Relaxed structures: La2OS2

The outermost plane of S on both faces of a (010) film of La2OS2 was replaced by Se or Te. The film has 10 atoms in its cell. They relaxed, at the in-plane lattice that an earlier step gave it.

A (010) film of La2OS2, about 8 Å thick (on the ordered crystal's own axes), relaxed in PBEsol:
10
Lattice="7.1561 0 0 0 4.0661 0 0 0 19.1666" pbc="T T F"
S 0.174 0 6.569
La 2.809 0 7.267
O 2.465 2.033 8.087
La 7.088 2.033 8.567
S 5.002 0 9.101
S 1.424 0 10.065
La 3.51 2.033 10.6
O 6.043 2.033 11.08
La 6.387 0 11.899
S 3.752 0 12.598

A (010) film of La2OS2, about 8 Å thick (on the ordered crystal's own axes), relaxed in r2SCAN:
10
Lattice="7.1561 0 0 0 4.0661 0 0 0 19.1666" pbc="T T F"
S 0.16 0 6.474
La 2.844 0 7.166
O 2.453 2.033 7.975
La 7.095 2.033 8.506
S 4.987 0 9.098
S 1.409 0 10.069
La 3.517 2.033 10.661
O 6.031 2.033 11.191
La 6.422 0 12.001
S 3.738 0 12.692

A (010) film of La2OS2, about 8 Å thick (on the ordered crystal's own axes), with Se for the outermost S, relaxed in PBEsol:
10
Lattice="7.1561 0 0 0 4.0661 0 0 0 19.0296" pbc="T T F"
Se 0.096 0 6.335
La 2.844 0 7.18
O 2.489 2.033 8.003
La 7.093 2.033 8.515
S 5.016 0 9.059
S 1.438 0 9.971
La 3.515 2.033 10.514
O 6.067 2.033 11.027
La 6.422 0 11.849
Se 3.674 0 12.694

A (010) film of La2OS2, about 8 Å thick (on the ordered crystal's own axes), with Se for the outermost S, relaxed in r2SCAN:
10
Lattice="7.1561 0 0 0 4.0661 0 0 0 19.0296" pbc="T T F"
Se 0.077 0 6.243
La 2.885 0 7.077
O 2.475 2.033 7.884
La 7.1 2.033 8.449
S 5.001 0 9.058
S 1.423 0 9.972
La 3.522 2.033 10.581
O 6.053 2.033 11.145
La 6.463 0 11.953
Se 3.655 0 12.787

A (010) film of La2OS2, about 8 Å thick (on the ordered crystal's own axes), with Te for the outermost S, relaxed in PBEsol:
10
Lattice="7.1561 0 0 0 4.0661 0 0 0 19.0296" pbc="T T F"
Te 7.094 0 6.076
La 2.916 0 7.142
O 2.527 2.033 7.962
La 7.113 2.033 8.545
S 5.045 0 9.098
S 1.466 0 9.932
La 3.535 2.033 10.485
O 6.105 2.033 11.067
La 6.495 0 11.887
Te 3.516 0 12.954

A (010) film of La2OS2, about 8 Å thick (on the ordered crystal's own axes), with Te for the outermost S, relaxed in r2SCAN:
10
Lattice="7.1561 0 0 0 4.0661 0 0 0 19.0296" pbc="T T F"
Te 7.048 0 5.97
La 2.984 0 7.028
O 2.504 2.033 7.807
La 7.124 2.033 8.455
S 5.033 0 9.107
S 1.455 0 9.922
La 3.546 2.033 10.575
O 6.082 2.033 11.223
La 6.562 0 12.001
Te 3.47 0 13.06
